Relaxed structures: MgCdSSe

One point defect at a time was put into MgCdSSe: Mg vacancy (site 1 of 3); S-on-Se antisite (site 1 of 3). The perfect cell has 24 atoms. Its lattice was held, and the atoms relaxed.

A neutral Mg vacancy (site 1 of 3) in MgCdSSe (Pmm2), 24-atom cell, spin-polarized, relaxed in PBEsol (VASP):
23
Lattice="-4.1681 4.1684 0 -4.1681 -4.1684 0 4.1681 0 17.5219" pbc="T T T"
Se -6.406 0 1.296
Se -1.93 0 1.296
Cd -2.084 -2.084 2.913
Cd -2.084 2.084 2.913
S -4.168 -2.072 4.416
S -4.168 2.072 4.416
Mg -4.168 0 5.779
Mg 0 0 5.758
Se -6.258 0 7.299
Se -2.078 0 7.299
Mg -2.084 -2.084 8.824
Mg -2.084 2.084 8.824
S 0 -2.092 10.183
S 0 2.092 10.183
Cd 0 0 11.644
Cd -4.168 0 11.678
S -2.069 0 13.136
S 2.069 0 13.136
Cd -2.084 -2.084 14.631
Cd -2.084 2.084 14.631
Se 0 -2.253 16.24
Se 0 2.253 16.24
Mg 0 0 17.518

A neutral S-on-Se antisite (site 1 of 3) in MgCdSSe (Pmm2), 24-atom cell, relaxed in PBEsol (VASP):
24
Lattice="-4.1681 4.1684 0 -4.1681 -4.1684 0 4.1681 0 17.5219" pbc="T T T"
Mg -8.325 0 0.026
Mg -4.179 0 0.026
Se -6.252 0 1.542
Se -2.084 0 1.511
Cd -2.084 -2.066 3.135
Cd -2.084 2.066 3.135
S -4.168 -2.084 4.594
S -4.168 2.084 4.594
Mg -4.229 0 5.92
Mg 0.061 0 5.92
S -6.252 0 7.336
Se -2.084 0 7.336
Mg -2.084 -2.145 8.752
Mg -2.084 2.145 8.752
S 0 -2.084 10.077
S 0 2.084 10.077
Cd -4.15 0 11.532
Cd -0.018 0 11.532
S -2.084 0 13.001
S 2.084 0 12.97
Cd -2.084 -2.096 14.439
Cd -2.084 2.096 14.439
Se 0 -2.084 16.047
Se 0 2.084 16.047
